Relaxed structures from a DFT study of Zr on Si's site in Si3N4 (P63/m)

They can include metastable forms and reference structures, such as a clean host or a free molecule. Learned potentials proposed many of the starting structures, and made any amorphous part.

A periodic cell (N48Si35Zr, charge -1, net moment 1 μB), relaxed in HSE06:
84
Lattice="3.8028 -6.5866 5.8122 -7.6055 0 5.8122 -3.8028 -6.5866 -5.8122" pbc="T T T"
N -2.78 -8.751 -2.177
N -2.394 -4.579 -2.169
N -6.287 -6.442 -2.143
Si -4.008 -3.947 -2.053
N -1.15 -11.068 -1.076
Si -3.566 -9.296 -0.729
N -5.14 -8.553 -0.711
N -9 -6.805 -0.744
N -1.469 -6.749 -0.742
Si -6.223 -5.453 -0.722
Si -1.573 -5.028 -0.725
N -1.373 -1.977 -0.739
N -4.797 -4.467 -0.618
Zr -0.506 -10.457 0.73
N -7.587 -8.774 0.705
N -2.679 -8.848 0.728
N 0.042 -8.492 0.736
Si -5.996 -8.106 0.73
Si -8.971 -7.726 0.724
Si -1.384 -7.639 0.732
N -6.207 -6.391 0.745
N -2.388 -4.578 0.746
N -3.799 -2.213 0.737
Si -2.204 -1.542 0.725
Si -3.995 -3.928 0.778
Si -2.471 -12.049 2.202
Si -5.412 -11.669 2.165
N -3.84 -10.995 2.162
Si -3.572 -9.298 2.183
N -5.144 -8.546 2.175
N -8.991 -6.8 2.193
N -1.487 -6.755 2.209
Si -6.223 -5.439 2.189
Si 1.412 -5.415 2.181
Si -9.185 -5.069 2.169
Si -1.57 -5.035 2.2
N -7.585 -4.391 2.204
N -4.808 -4.438 2.201
N 0.025 -4.379 2.188
Si -7.387 -2.679 2.182
Si 0.228 -2.664 2.18
N -1.365 -1.98 2.186
N -1.144 -11.095 2.527
Si -7.801 -10.5 3.515
N -6.218 -11.205 3.612
N -7.587 -8.78 3.625
N -2.785 -8.767 3.634
Si -5.993 -8.106 3.636
Si 1.573 -8.132 3.613
Si -1.383 -7.75 3.631
Si -8.977 -7.738 3.641
N -6.19 -6.382 3.643
N 1.316 -6.433 3.584
N -2.419 -4.595 3.641
Si -4.002 -3.912 3.621
N -6.572 -2.171 3.629
N -3.792 -2.214 3.614
Si -2.204 -1.541 3.647
Si -5.161 -1.16 3.625
N -0.016 -8.814 3.654
N -4.815 -4.38 5.046
Si -5.382 -11.663 5.086
N -3.783 -10.982 5.064
Si -3.584 -9.273 5.084
N -5.152 -8.541 5.085
N -1.419 -6.806 5.087
Si 1.336 -5.457 5.055
Si -6.199 -5.406 5.078
Si -1.606 -5.081 5.086
N -7.582 -4.375 5.097
N -0.036 -4.408 5.083
Si -7.383 -2.658 5.081
N -6.159 -11.272 6.533
N -2.775 -8.778 6.539
Si -5.963 -8.025 6.535
Si -1.376 -7.759 6.535
N 1.419 -6.411 6.533
N -6.082 -6.305 6.525
N -2.442 -4.632 6.523
Si -4.005 -3.898 6.482
N -6.58 -2.153 6.537
N -4.811 -4.381 7.897
N -5.156 -8.545 7.985
N -1.411 -6.805 7.979

A periodic cell (N48Si35Zr, charge -2), relaxed in HSE06:
84
Lattice="3.8028 -6.5866 5.8122 -7.6055 0 5.8122 -3.8028 -6.5866 -5.8122" pbc="T T T"
N -2.784 -8.742 -2.178
N -6.291 -6.409 -2.214
N -2.367 -4.573 -2.157
Si -3.976 -3.938 -2.034
N -1.087 -11.068 -1.108
Si -6.228 -5.461 -0.784
Si -3.587 -9.286 -0.73
N -5.151 -8.524 -0.725
N -9.01 -6.802 -0.747
N -1.466 -6.75 -0.743
Si -1.558 -5.03 -0.719
N -1.379 -2.024 -0.734
N -4.792 -4.497 -0.623
Zr -0.539 -10.47 0.726
N -7.588 -8.769 0.697
N -2.695 -8.823 0.724
N 0.031 -8.492 0.734
Si -6.002 -8.087 0.717
Si -8.974 -7.723 0.721
Si -1.389 -7.637 0.735
N -6.229 -6.377 0.725
N -3.839 -2.287 0.744
Si -2.242 -1.64 0.727
N -2.386 -4.597 0.752
Si -4.011 -3.985 0.783
Si -2.405 -11.959 1.995
Si -5.39 -11.67 2.159
N -3.844 -10.976 2.167
Si -3.583 -9.291 2.177
N -5.147 -8.52 2.169
N -8.996 -6.794 2.19
N -1.484 -6.757 2.215
Si -6.24 -5.442 2.183
Si 1.431 -5.421 2.237
Si -9.194 -5.061 2.167
Si -1.558 -5.037 2.21
N -4.812 -4.471 2.214
N -7.594 -4.385 2.205
N 0.035 -4.388 2.19
Si -7.399 -2.672 2.185
Si 0.227 -2.675 2.184
N -1.376 -2.027 2.187
N -1.065 -11.119 2.551
Si -7.77 -10.488 3.493
N -6.196 -11.195 3.599
N -7.581 -8.764 3.606
N -2.787 -8.765 3.631
Si -5.993 -8.093 3.635
Si 1.576 -8.083 3.639
Si -1.379 -7.75 3.638
Si -8.978 -7.736 3.638
N -2.424 -4.606 3.642
Si -3.998 -3.912 3.62
N -6.574 -2.174 3.633
N -3.794 -2.212 3.61
Si -2.212 -1.496 3.622
Si -5.16 -1.157 3.621
N -0.006 -8.801 3.675
N -6.2 -6.375 3.651
N 1.344 -6.397 3.651
N -4.809 -4.381 5.045
Si -5.384 -11.656 5.083
N -3.786 -10.978 5.063
Si -3.588 -9.273 5.083
N -5.158 -8.534 5.088
N -1.439 -6.813 5.093
Si -6.188 -5.411 5.098
Si -1.595 -5.083 5.084
N -7.568 -4.383 5.111
N -0.048 -4.388 5.067
Si -7.382 -2.666 5.085
Si 1.398 -5.363 5.257
N -6.17 -11.268 6.53
N -2.787 -8.778 6.541
Si -5.974 -8.022 6.548
Si -1.369 -7.771 6.536
N 1.289 -6.568 6.529
N -2.438 -4.631 6.521
Si -3.996 -3.896 6.478
N -6.581 -2.153 6.54
N -6.069 -6.303 6.551
N -4.804 -4.367 7.889
N -5.166 -8.537 7.999
N -1.433 -6.813 7.975

A periodic cell (N48Si35Zr, charge -3, net moment 1 μB), relaxed in HSE06:
84
Lattice="3.8028 -6.5866 5.8122 -7.6055 0 5.8122 -3.8028 -6.5866 -5.8122" pbc="T T T"
N -2.757 -8.704 -2.174
N -6.234 -6.391 -2.149
N -2.45 -4.649 -2.077
Si -4.021 -3.907 -2.083
N -1.112 -11.044 -0.97
N -8.943 -6.694 -0.8
Si -3.579 -9.224 -0.725
N -5.176 -8.531 -0.715
N -1.357 -6.802 -0.664
Si -6.233 -5.399 -0.716
Si -1.573 -5.087 -0.684
N -1.344 -1.922 -0.727
N -4.816 -4.392 -0.631
N -7.668 -8.674 0.698
N -2.766 -8.745 0.727
Si -6.078 -8.072 0.729
N -6.167 -6.341 0.727
N -3.758 -2.172 0.735
Si -2.169 -1.465 0.733
Zr 0.029 -10.993 0.752
N 0.07 -8.75 0.778
Si -1.299 -7.785 0.76
Si -9.232 -7.406 0.801
N -2.412 -4.608 0.764
Si -3.998 -3.897 0.777
N -10.488 -6.128 1.175
N -3.843 -10.952 2.125
Si -2.47 -11.979 2.246
Si -3.587 -9.241 2.17
N -5.171 -8.519 2.165
N -1.39 -6.781 2.194
Si -6.288 -5.427 2.189
Si 1.401 -5.399 2.157
Si -9.288 -5.177 2.212
Si -1.569 -5.063 2.191
N -7.65 -4.367 2.179
N -4.851 -4.389 2.193
N 0.01 -4.362 2.196
Si -7.385 -2.67 2.185
Si 0.24 -2.637 2.183
N -1.359 -1.944 2.192
N -8.577 -6.787 2.357
N -1.199 -10.909 2.451
N -6.23 -11.197 3.465
Si -7.792 -10.506 3.555
N -2.79 -8.694 3.623
Si -5.979 -8.088 3.641
Si 1.598 -8.101 3.622
Si -1.354 -7.731 3.633
N 1.332 -6.395 3.585
N -2.445 -4.611 3.613
Si -4.03 -3.889 3.619
N -6.559 -2.152 3.634
N -3.791 -2.187 3.599
Si -2.21 -1.508 3.646
Si -5.15 -1.104 3.641
N -7.537 -8.817 3.696
N 0.017 -8.776 3.696
Si -8.878 -7.753 3.693
N -6.12 -6.357 3.654
Si -5.444 -11.507 5.031
N -3.767 -10.917 5.008
Si 1.331 -5.416 5.019
Si -3.564 -9.223 5.08
N -5.119 -8.487 5.092
N -1.39 -6.77 5.085
Si -6.199 -5.406 5.087
Si -1.617 -5.04 5.062
N -7.595 -4.376 5.097
N -4.833 -4.351 5.06
N -0.035 -4.358 5.063
Si -7.363 -2.655 5.094
N -2.754 -8.749 6.543
Si -6.005 -8.09 6.543
Si -1.352 -7.738 6.53
N -6.147 -6.34 6.529
N 1.444 -6.31 6.541
N -2.471 -4.58 6.469
Si -4.047 -3.777 6.495
N -6.56 -2.196 6.544
Si -1.611 -5.058 7.893
N -4.83 -4.358 7.916
N -5.129 -8.489 8.001
N -1.378 -6.782 7.952

A periodic cell (N48Si35Zr, charge -4), relaxed in HSE06:
84
Lattice="3.8028 -6.5866 5.8122 -7.6055 0 5.8122 -3.8028 -6.5866 -5.8122" pbc="T T T"
N -2.771 -8.695 -2.182
N -6.23 -6.392 -2.144
Si -3.999 -3.912 -2.086
N -2.414 -4.592 -1.998
N -1.186 -10.941 -0.995
N -8.846 -6.696 -0.808
Si -3.566 -9.227 -0.724
N -5.161 -8.521 -0.709
N -1.364 -6.803 -0.674
Si -6.232 -5.397 -0.705
N -1.337 -1.938 -0.723
Si -1.56 -5.09 -0.645
N -4.807 -4.389 -0.621
Zr 0.03 -11.164 0.74
N -7.643 -8.689 0.707
N -2.769 -8.739 0.731
Si -6.08 -8.072 0.735
Si -1.281 -7.81 0.744
Si -9.408 -7.363 0.744
N -6.163 -6.333 0.747
N -3.74 -2.168 0.736
Si -2.143 -1.444 0.733
N 0.081 -8.758 0.768
N -10.847 -6.41 0.767
N -2.394 -4.616 0.8
Si -3.971 -3.894 0.776
N -3.846 -10.947 2.148
Si -3.582 -9.237 2.174
N -5.16 -8.51 2.173
N -1.383 -6.797 2.188
Si -6.245 -5.403 2.196
Si -1.56 -5.084 2.216
Si -9.26 -4.949 2.222
N -4.812 -4.384 2.198
N 0.017 -4.388 2.222
N -7.568 -4.321 2.247
Si 0.246 -2.666 2.184
Si -7.348 -2.63 2.201
N -1.348 -1.952 2.191
Si -2.467 -11.974 2.251
N -8.816 -6.693 2.29
N -1.186 -10.932 2.472
N -6.242 -11.184 3.483
Si -7.81 -10.472 3.565
N -7.563 -8.763 3.639
N -2.784 -8.696 3.631
Si -5.987 -8.087 3.638
Si 1.608 -8.105 3.63
Si -8.919 -7.699 3.641
Si -1.344 -7.739 3.628
N -6.143 -6.356 3.647
N 1.35 -6.398 3.6
N -2.434 -4.628 3.631
Si -4.005 -3.893 3.628
N -3.766 -2.196 3.594
Si -2.189 -1.506 3.65
N 0.025 -8.776 3.695
N -6.538 -2.128 3.657
Si -5.114 -1.104 3.654
N -3.767 -10.915 5.031
Si 1.336 -5.392 5.021
Si -5.457 -11.535 5.059
Si -3.563 -9.225 5.086
N -5.122 -8.488 5.091
N -1.379 -6.778 5.081
Si -6.188 -5.41 5.091
Si -1.612 -5.051 5.079
N -7.583 -4.392 5.114
N -4.814 -4.369 5.057
N -0.046 -4.356 5.072
Si -7.357 -2.672 5.103
N -2.741 -8.727 6.543
Si -6.012 -8.099 6.548
Si -1.327 -7.728 6.534
N -6.133 -6.344 6.533
N 1.386 -6.302 6.541
N -2.469 -4.602 6.481
Si -4.041 -3.772 6.501
N -6.509 -2.324 6.549
Si -1.617 -5.054 7.915
N -4.816 -4.371 7.916
N -5.109 -8.484 8.006
N -1.365 -6.78 7.965
Si -6.184 -5.408 7.981

A periodic cell (N48Si35Zr, charge +1, net moment 1 μB), relaxed in HSE06:
84
Lattice="3.8028 -6.5866 5.8122 -7.6055 0 5.8122 -3.8028 -6.5866 -5.8122" pbc="T T T"
N -2.782 -8.762 -2.172
N -2.414 -4.593 -2.183
N -6.274 -6.447 -2.121
Si -4.032 -3.97 -2.097
N -1.163 -11.086 -0.973
Si -3.582 -9.299 -0.732
N -5.149 -8.565 -0.702
N -8.989 -6.811 -0.735
N -1.464 -6.746 -0.736
Si -6.217 -5.456 -0.703
Si -1.582 -5.013 -0.725
N -4.804 -4.446 -0.651
N -1.381 -1.961 -0.749
Zr -0.366 -10.519 0.732
N -2.688 -8.859 0.733
N 0.06 -8.496 0.718
Si -6 -8.108 0.739
Si -8.971 -7.737 0.729
Si -1.454 -7.618 0.728
N -2.401 -4.577 0.738
N -3.789 -2.195 0.691
Si -2.197 -1.518 0.721
N -7.589 -8.78 0.753
N -6.192 -6.392 0.75
Si -3.998 -3.912 0.76
Si -2.528 -12.095 2.249
Si -5.43 -11.673 2.168
N -3.85 -11 2.171
Si -3.586 -9.301 2.195
N -5.159 -8.558 2.19
N -8.982 -6.811 2.203
N -1.471 -6.753 2.195
Si -6.204 -5.437 2.188
Si 1.392 -5.396 2.171
Si -9.147 -5.084 2.194
Si -1.582 -5.019 2.193
N -7.572 -4.392 2.207
N -4.806 -4.419 2.189
N 0.011 -4.37 2.186
Si -7.363 -2.684 2.182
Si 0.22 -2.655 2.175
N -1.367 -1.961 2.182
N -1.163 -11.103 2.428
N -0.019 -8.827 3.515
N -6.236 -11.218 3.631
Si -7.823 -10.528 3.56
N -2.779 -8.772 3.63
Si -5.982 -8.093 3.648
Si 1.588 -8.135 3.596
Si -1.396 -7.743 3.619
N -6.188 -6.379 3.644
N 1.311 -6.437 3.563
N -2.427 -4.602 3.638
Si -4.008 -3.909 3.622
N -6.574 -2.162 3.629
N -3.791 -2.212 3.616
Si -5.16 -1.163 3.626
Si -8.999 -7.739 3.651
Si -2.204 -1.555 3.653
N -7.594 -8.793 3.76
Si 1.281 -5.502 5.016
Si -5.351 -11.681 5.069
N -3.774 -10.983 5.063
Si -3.563 -9.279 5.088
N -5.137 -8.539 5.089
N -1.399 -6.807 5.073
Si -6.206 -5.384 5.065
Si -1.622 -5.081 5.085
N -7.595 -4.366 5.088
N -4.821 -4.368 5.055
N -0.041 -4.413 5.089
Si -7.386 -2.649 5.078
N -6.121 -11.269 6.539
N -2.765 -8.773 6.538
Si -5.877 -7.973 6.53
Si -1.371 -7.751 6.531
N 1.418 -6.37 6.535
N -6.096 -6.288 6.52
N -2.456 -4.646 6.528
Si -4.013 -3.903 6.5
N -6.587 -2.147 6.535
N -4.82 -4.377 7.935
N -5.144 -8.546 7.974
N -1.393 -6.803 7.98

A periodic cell (N48Si35Zr, charge +2), relaxed in HSE06:
84
Lattice="3.8028 -6.5866 5.8122 -7.6055 0 5.8122 -3.8028 -6.5866 -5.8122" pbc="T T T"
N -2.801 -8.753 -2.179
N -6.283 -6.446 -2.154
N -2.408 -4.531 -2.196
N -1.164 -11.062 -0.9
Si -3.655 -9.282 -0.774
N -1.514 -6.739 -0.779
Si -1.553 -4.999 -0.801
N -5.197 -8.551 -0.714
N -9.044 -6.74 -0.699
Si -6.242 -5.465 -0.73
N -4.812 -4.467 -0.707
N -1.363 -2.003 -0.734
Zr -0.816 -9.955 0.726
N -2.817 -8.658 0.718
Si -6.05 -8.115 0.735
Si -8.998 -7.715 0.733
Si -2.22 -6.998 0.725
N -6.215 -6.393 0.736
N -2.504 -4.946 0.738
Si -4.058 -3.977 0.746
N -3.748 -2.279 0.699
Si -2.188 -1.539 0.717
N -7.635 -8.788 0.757
N -3.839 -10.986 2.141
Si -2.505 -12.094 2.212
Si -3.643 -9.287 2.22
N -5.19 -8.54 2.187
N -9.048 -6.749 2.175
N -1.493 -6.748 2.219
Si -6.25 -5.452 2.19
Si 1.367 -5.483 2.169
Si -9.184 -5.008 2.179
N -4.825 -4.461 2.202
N -7.589 -4.372 2.204
N 0.013 -4.39 2.173
Si -7.259 -2.68 2.22
Si 0.221 -2.669 2.173
N -1.388 -2.022 2.18
N -1.132 -11.101 2.331
Si -1.559 -5.01 2.277
N 0.027 -8.816 3.467
N -6.236 -11.177 3.611
Si -7.847 -10.537 3.596
Si -0.237 -10.537 3.644
N -2.693 -8.825 3.578
Si 1.64 -8.126 3.603
Si -1.339 -7.764 3.613
Si -9.002 -7.738 3.621
N -6.281 -6.392 3.636
N 1.282 -6.438 3.604
N -3.814 -2.217 3.649
Si -2.234 -1.561 3.634
Si -5.993 -8.094 3.66
N -2.443 -4.585 3.67
Si -4.053 -3.921 3.656
N -6.483 -2.229 3.689
Si -5.154 -1.133 3.664
N -7.616 -8.79 3.77
N -3.78 -10.966 5.05
N -4.917 -8.358 4.993
Si 1.288 -5.499 5.046
Si -5.385 -11.597 5.051
Si -3.465 -9.274 5.057
N -1.383 -6.828 5.079
Si -6.239 -5.477 5.097
Si -1.63 -5.098 5.112
N -4.841 -4.459 5.093
N -7.59 -4.388 5.13
N -0.047 -4.397 5.108
Si -7.358 -2.669 5.098
N -6.173 -10.979 6.522
N -6.556 -9.562 6.534
N -2.676 -8.834 6.54
Si -5.615 -8.099 6.537
Si -1.312 -7.775 6.542
N -6.254 -6.487 6.534
N 1.348 -6.418 6.533
N -2.466 -4.641 6.54
Si -4.043 -3.927 6.528
N -6.585 -2.16 6.552
N -1.389 -6.812 7.992
Si -1.626 -5.089 7.975
N -4.845 -4.448 7.955
N -4.904 -8.35 8.072

A periodic cell (N48Si35Zr, charge +1, net moment 1 μB), relaxed in HSE06:
84
Lattice="3.8028 -6.5866 5.8122 -7.6055 0 5.8122 -3.8028 -6.5866 -5.8122" pbc="T T T"
N -2.796 -8.776 -2.168
N -2.392 -4.505 -2.183
Si -1.422 -7.712 -2.139
N -6.272 -6.451 -2.136
N -1.161 -11.075 -0.907
Si -3.643 -9.335 -0.764
N -5.18 -8.573 -0.707
N -9.047 -6.742 -0.691
N -1.58 -6.729 -0.725
Si -6.221 -5.459 -0.719
Si -1.566 -4.99 -0.75
N -4.8 -4.45 -0.693
N -1.353 -1.984 -0.736
Zr -0.803 -9.989 0.735
N -2.767 -8.847 0.718
Si -6.03 -8.114 0.736
Si -2.498 -7.063 0.725
N -6.226 -6.394 0.739
N -2.414 -4.632 0.739
Si -4.019 -3.928 0.746
N -3.77 -2.223 0.696
Si -2.187 -1.541 0.72
N -7.624 -8.783 0.759
Si -8.994 -7.713 0.751
Si -2.497 -12.111 2.223
N -3.849 -11.031 2.165
Si -3.635 -9.339 2.208
N -5.182 -8.568 2.184
N -9.059 -6.747 2.196
N -1.555 -6.742 2.161
Si 1.369 -5.482 2.166
Si -6.227 -5.444 2.183
Si -9.176 -5.003 2.2
Si -1.572 -5.005 2.226
N -7.575 -4.374 2.203
N -4.814 -4.438 2.191
N 0.023 -4.398 2.182
Si -7.255 -2.682 2.22
Si 0.226 -2.678 2.18
N -1.37 -1.996 2.185
N -1.121 -11.125 2.35
N 0.014 -8.805 3.45
N -6.241 -11.171 3.618
Si -7.852 -10.521 3.597
N -2.694 -8.847 3.563
Si 1.637 -8.133 3.599
Si -1.366 -7.743 3.557
N -6.254 -6.391 3.626
N 1.289 -6.445 3.597
Si -4.039 -3.917 3.646
Si -2.216 -1.565 3.644
Si -0.227 -10.53 3.654
Si -5.988 -8.096 3.653
N -2.435 -4.572 3.653
N -6.48 -2.231 3.691
N -3.804 -2.209 3.652
Si -5.153 -1.135 3.667
N -7.622 -8.772 3.777
Si -3.461 -9.276 5.047
N -4.912 -8.359 4.986
Si 1.292 -5.513 5.042
Si -5.379 -11.597 5.056
N -3.773 -10.97 5.053
N -1.419 -6.833 5.05
Si -6.23 -5.474 5.09
Si -1.644 -5.109 5.089
N -4.831 -4.454 5.087
N -7.577 -4.396 5.114
N -0.057 -4.441 5.092
Si -7.357 -2.677 5.1
N -6.159 -10.976 6.532
N -6.546 -9.557 6.525
N -2.688 -8.827 6.534
Si -5.609 -8.1 6.532
Si -1.336 -7.756 6.525
N -6.23 -6.483 6.528
N 1.361 -6.417 6.535
N -2.465 -4.647 6.533
Si -4.037 -3.922 6.524
N -6.578 -2.166 6.556
N -1.417 -6.817 7.993
Si -1.639 -5.099 7.979
N -4.837 -4.444 7.952
N -4.901 -8.356 8.071

A periodic cell (N48Si35Zr), relaxed in DD-RSH-CAM:
84
Lattice="3.8028 -6.5866 5.8122 -7.6055 0 5.8122 -3.8028 -6.5866 -5.8122" pbc="T T T"
N -2.784 -8.76 -2.177
N -2.412 -4.597 -2.181
N -6.267 -6.434 -2.123
Si -4.025 -3.945 -2.081
N -1.162 -11.055 -0.991
Si -3.577 -9.29 -0.73
N -5.151 -8.557 -0.709
N -8.992 -6.815 -0.74
N -1.457 -6.761 -0.738
Si -6.212 -5.446 -0.699
Si -1.582 -5.037 -0.726
N -1.377 -1.952 -0.739
N -4.797 -4.448 -0.639
Zr -0.345 -10.483 0.73
N -7.589 -8.782 0.716
N -2.695 -8.849 0.73
N 0.048 -8.532 0.732
Si -6.002 -8.107 0.734
Si -8.972 -7.742 0.725
Si -1.39 -7.655 0.73
N -2.395 -4.584 0.739
N -3.789 -2.19 0.729
Si -2.2 -1.505 0.725
N -6.197 -6.389 0.751
Si -3.988 -3.909 0.766
Si -5.424 -11.672 2.168
N -3.847 -10.993 2.173
Si -3.583 -9.289 2.188
N -5.157 -8.552 2.179
N -8.988 -6.812 2.194
N -1.469 -6.764 2.199
Si -6.203 -5.434 2.191
Si 1.393 -5.407 2.16
Si -9.146 -5.089 2.195
Si -1.579 -5.042 2.194
N -7.57 -4.389 2.207
N -4.8 -4.42 2.192
N 0.011 -4.374 2.186
Si -7.385 -2.675 2.181
Si 0.217 -2.659 2.178
N -1.368 -1.954 2.184
Si -2.509 -12.069 2.251
N -1.162 -11.068 2.445
Si -7.822 -10.507 3.541
N -6.234 -11.219 3.626
N -7.594 -8.792 3.643
N -2.787 -8.766 3.633
N -0.017 -8.816 3.631
Si -6.001 -8.104 3.637
Si 1.572 -8.135 3.607
Si -1.387 -7.75 3.628
Si -8.983 -7.748 3.643
N -6.188 -6.38 3.64
N 1.321 -6.428 3.568
N -2.42 -4.601 3.639
Si -4.001 -3.91 3.624
N -6.58 -2.169 3.63
N -3.792 -2.211 3.618
Si -5.166 -1.169 3.625
Si -2.207 -1.545 3.651
Si 1.299 -5.48 5.011
Si -5.348 -11.682 5.065
N -3.771 -10.979 5.061
Si -3.584 -9.266 5.085
N -5.158 -8.542 5.086
N -1.408 -6.805 5.083
Si -6.208 -5.397 5.068
Si -1.613 -5.082 5.085
N -7.596 -4.371 5.086
N -4.817 -4.38 5.052
N -0.038 -4.407 5.085
Si -7.393 -2.654 5.081
N -6.102 -11.277 6.536
N -2.776 -8.772 6.538
Si -5.955 -8.011 6.531
Si -1.377 -7.754 6.534
N 1.428 -6.354 6.536
N -6.111 -6.304 6.516
N -2.447 -4.639 6.527
Si -4.01 -3.904 6.495
N -6.587 -2.156 6.536
N -4.817 -4.392 7.921
N -5.16 -8.546 7.98
N -1.4 -6.805 7.983

A periodic cell (N48Si35Zr, charge -1, net moment 1 μB), relaxed in DD-RSH-CAM:
84
Lattice="3.8028 -6.5866 5.8122 -7.6055 0 5.8122 -3.8028 -6.5866 -5.8122" pbc="T T T"
N -2.786 -8.752 -2.178
N -2.392 -4.584 -2.17
N -6.283 -6.437 -2.139
Si -4.006 -3.948 -2.054
N -1.148 -11.065 -1.075
Si -3.572 -9.295 -0.729
N -5.146 -8.553 -0.711
N -8.998 -6.814 -0.745
N -1.469 -6.753 -0.743
Si -6.217 -5.448 -0.719
Si -1.572 -5.033 -0.727
N -1.378 -1.972 -0.739
N -4.792 -4.462 -0.618
Zr -0.489 -10.458 0.73
N -7.587 -8.776 0.706
N -2.687 -8.845 0.729
N 0.039 -8.486 0.735
Si -5.999 -8.102 0.731
Si -8.973 -7.733 0.724
Si -1.387 -7.639 0.732
N -6.203 -6.387 0.747
N -2.386 -4.582 0.745
N -3.799 -2.211 0.737
Si -2.207 -1.532 0.725
Si -3.989 -3.926 0.777
Si -2.468 -12.044 2.209
Si -5.408 -11.673 2.166
N -3.839 -10.995 2.164
Si -3.577 -9.297 2.184
N -5.15 -8.546 2.176
N -8.989 -6.808 2.194
N -1.487 -6.758 2.21
Si -6.217 -5.434 2.19
Si 1.412 -5.41 2.177
Si -9.177 -5.078 2.17
Si -1.569 -5.039 2.2
N -7.582 -4.391 2.205
N -4.802 -4.434 2.201
N 0.023 -4.377 2.188
Si -7.394 -2.679 2.181
Si 0.221 -2.662 2.18
N -1.37 -1.974 2.186
N -1.143 -11.091 2.527
Si -7.798 -10.504 3.516
N -6.215 -11.211 3.613
N -7.588 -8.783 3.626
N -2.791 -8.767 3.635
Si -5.997 -8.102 3.637
Si 1.569 -8.126 3.611
Si -1.387 -7.754 3.631
Si -8.98 -7.745 3.641
N -6.187 -6.378 3.643
N 1.318 -6.428 3.581
N -2.415 -4.598 3.642
Si -3.996 -3.912 3.623
N -6.579 -2.173 3.628
N -3.792 -2.215 3.615
Si -2.208 -1.537 3.648
Si -5.165 -1.167 3.624
N -0.017 -8.815 3.653
Si 1.34 -5.453 5.049
N -4.809 -4.38 5.047
Si -5.374 -11.673 5.086
N -3.78 -10.982 5.063
Si -3.591 -9.272 5.085
N -5.158 -8.538 5.086
N -1.419 -6.81 5.087
Si -6.197 -5.4 5.077
Si -1.602 -5.085 5.086
N -7.584 -4.374 5.094
N -0.035 -4.408 5.083
Si -7.39 -2.657 5.081
N -6.145 -11.285 6.533
N -2.781 -8.778 6.539
Si -5.969 -8.017 6.535
Si -1.379 -7.762 6.535
N 1.418 -6.4 6.533
N -6.086 -6.299 6.523
N -2.437 -4.636 6.524
Si -3.999 -3.901 6.484
N -6.586 -2.155 6.536
N -4.805 -4.382 7.897
N -5.162 -8.543 7.984
N -1.41 -6.81 7.979

A periodic cell (N48Si35Zr, charge -2), relaxed in DD-RSH-CAM:
84
Lattice="3.8028 -6.5866 5.8122 -7.6055 0 5.8122 -3.8028 -6.5866 -5.8122" pbc="T T T"
N -2.789 -8.744 -2.179
N -6.284 -6.407 -2.207
N -2.366 -4.579 -2.158
Si -3.973 -3.938 -2.035
N -1.085 -11.064 -1.108
Si -6.222 -5.456 -0.78
Si -3.592 -9.285 -0.73
N -5.156 -8.525 -0.724
N -9.008 -6.811 -0.747
N -1.465 -6.754 -0.744
Si -1.557 -5.035 -0.721
N -1.384 -2.019 -0.734
N -4.787 -4.489 -0.622
Zr -0.528 -10.473 0.726
N -7.588 -8.771 0.698
N -2.703 -8.818 0.725
N 0.026 -8.49 0.733
Si -6.005 -8.084 0.718
Si -8.977 -7.731 0.721
Si -1.391 -7.639 0.735
N -6.223 -6.374 0.727
N -3.837 -2.283 0.744
Si -2.245 -1.628 0.727
N -2.383 -4.601 0.751
Si -4.006 -3.98 0.782
Si -2.401 -11.953 2.002
Si -5.387 -11.675 2.16
N -3.843 -10.975 2.167
Si -3.588 -9.289 2.178
N -5.153 -8.52 2.17
N -8.995 -6.803 2.19
N -1.483 -6.76 2.215
Si -6.233 -5.437 2.183
Si 1.432 -5.416 2.233
Si -9.187 -5.071 2.167
Si -1.558 -5.041 2.209
N -4.806 -4.465 2.213
N -7.591 -4.386 2.205
N 0.033 -4.386 2.19
Si -7.406 -2.672 2.183
Si 0.219 -2.674 2.184
N -1.38 -2.021 2.186
N -1.064 -11.111 2.552
Si -7.767 -10.492 3.493
N -6.193 -11.202 3.6
N -7.582 -8.767 3.607
N -2.793 -8.764 3.632
Si -5.997 -8.089 3.636
Si 1.573 -8.08 3.637
Si -1.383 -7.754 3.638
Si -8.981 -7.742 3.638
N -6.197 -6.371 3.65
N 1.348 -6.394 3.645
N -2.42 -4.609 3.642
Si -3.993 -3.913 3.621
N -6.581 -2.175 3.631
N -3.795 -2.213 3.61
Si -2.216 -1.493 3.624
Si -5.164 -1.164 3.62
N -0.006 -8.8 3.675
N -4.804 -4.381 5.046
Si -5.377 -11.665 5.083
N -3.784 -10.978 5.063
Si -3.595 -9.272 5.083
N -5.164 -8.531 5.089
N -1.437 -6.816 5.093
Si -6.187 -5.405 5.097
Si -1.591 -5.087 5.084
N -7.57 -4.382 5.108
N -0.048 -4.388 5.068
Si -7.39 -2.665 5.084
Si 1.402 -5.358 5.251
N -6.159 -11.281 6.53
N -2.792 -8.778 6.54
Si -5.982 -8.016 6.547
Si -1.372 -7.775 6.536
N 1.295 -6.556 6.53
N -6.075 -6.298 6.548
N -2.433 -4.635 6.521
Si -3.99 -3.9 6.479
N -6.586 -2.156 6.539
N -4.798 -4.369 7.889
N -5.172 -8.536 7.996
N -1.431 -6.817 7.976
